Tetragonal ScMn2Pt5B2 from first principles

The starting structure is that of Sc3Ir5B2 (P4/mbm), with the Sc on one of its sites replaced by Mn, and Ir replaced by Pt.

Method
VASP relaxed the atoms and the lattice in PBE, with PBE PAW potentials (B, Sc_sv, Mn_pv, Pt), a 520 eV cutoff, Gaussian smearing of 0.1 eV and 3×3×8 k-points along the computed cell's own vectors. The spins are collinear and spin–orbit coupling is left out, so no moment has an orbital part. An atom's moment is the part within a sphere round it, so the atoms' moments needn't add up to the cell's. In a test, such moments on V to Ni lay typically 0.2 to 0.4 μB from measured ordered moments. In a test, a search of spin orders like the one below ended with antiparallel spins for three in four known antiferromagnets, and with parallel ones for seven in eight ferromagnets.

Computing times, on virtual CPUs of a shared Intel Xeon server
Method | k-points | Work | Runs | Total CPU time
PBE (VASP) | 3×3×8 | 1 cell of 20 atoms, relaxed | 8 | 3.1 h
A total includes any relaxation, mostly from another method's geometry, and further runs for band edges, spin states, other properties or references, whose cells and meshes can differ.

A machine-learned potential finds that the relaxed structure, once disturbed, distorts and gains about 75 meV per atom or more. The PBE formation energy is against the pure elements, each relaxed by the same method, and has no fitted corrections. In a test on known compounds, such values lay typically 0.05 eV per atom from measured enthalpies, and over 0.18 in one case of ten. It doesn't show whether the crystal is stable against other compounds.

Structure
The crystal is tetragonal (P4/mbm). Its 20-atom cell in fractional coordinates:
a, b, c = 9.265, 9.265, 3.337 Å; α, β, γ = 90°, 90°, 90°
B 0.6225 0.1225 0
B 0.3775 0.8775 0
B 0.8775 0.6225 0
B 0.1225 0.3775 0
Sc 0 0 0
Sc 0.5 0.5 0
Mn 0.1777 0.6777 0
Mn 0.8223 0.3223 0
Mn 0.3223 0.1777 0
Mn 0.6777 0.8223 0
Pt 0.073 0.2184 0.5
Pt 0.927 0.7816 0.5
Pt 0.7816 0.073 0.5
Pt 0.427 0.7184 0.5
Pt 0.2184 0.927 0.5
Pt 0.573 0.2816 0.5
Pt 0.7184 0.573 0.5
Pt 0.2816 0.427 0.5
Pt 0 0.5 0.5
Pt 0.5 0 0.5

Spin moments in μB, in the same order of atoms:
PBE: 0.01 0.01 −0.01 −0.01 0.00 0.00 4.00 4.00 −4.00 −4.00 −0.01 −0.01 0.01 0.01 0.01 0.01 −0.01 −0.01 0.04 −0.04

Results
Net spin moment of the 20-atom cell: PBE gives 0.00 μB
Formation energy: PBE gives −0.344 eV/atom
Volume: PBE gives 14.32 Å³ per atom

In PBE the state given has antiparallel spins that cancel, and no gap or one of under 0.1 eV. Its spins started with sizes of 4 μB on Mn. The crystal was first relaxed from a start with parallel spins, and two other patterns of signs were then tried at that geometry. The lower lay 53 meV per atom of Mn below the first state, so it was relaxed in its turn and is the one given. The first had parallel spins, with a net moment of 17.34 μB for this cell. An order that wasn't tried may lie lower. The relaxation kept the symmetry of the atoms and their starting spins. Any distortions of under 0.02 Å were then averaged out.